Trigonal PbGeAs2 from first principles

This crystal was derived from PbSnAs2 (R3m; itself made from AlP by substitution) by replacing Sn by Ge.

Method
The geometry is from PBE+D3(BJ) (GPAW, 550 eV cutoff) under symmetry constraints.

Computing times, on virtual CPUs of a shared server
Method | k-points | One run
PBE+D3(BJ) (GPAW) | 10×10×10 | 2.5 min on 6 CPUs
One run is the wall time to compute the 4-atom cell from scratch, at fixed geometry with those k-points, plus any analysis of its bands, orbitals and charges, which differs between methods.

A machine-learned potential finds that this structure, once disturbed, distorts and gains at least 59 meV per atom. The density of states is a broadened average over interpolated bands, and can be 20% or more from the value at the Fermi level itself. The Fermi velocity is from interpolated bands, which at times puts it 10 to 20% too low.

Properties
Property | PBE+D3(BJ)
Formation energy (eV/atom) | 0.157
Volume per atom (Å³) | 30.00
Density of states at E_F (states/eV per atom) | 0.16
Mean Fermi velocity (10⁵ m/s) | 3.7

It has no band gap in PBE+D3(BJ).

Stability
In PBE+D3(BJ) it is unstable against its elements.

Structure
The crystal is trigonal, R3m (No. 160, hexagonal axes), with a = 3.978 Å, c = 26.275 Å. Its sites are As 3a (0, 0, 0.3618), 3a (0, 0, 0.8956); Ge 3a (0, 0, 0.9875); Pb 3a (0, 0, 0.5051).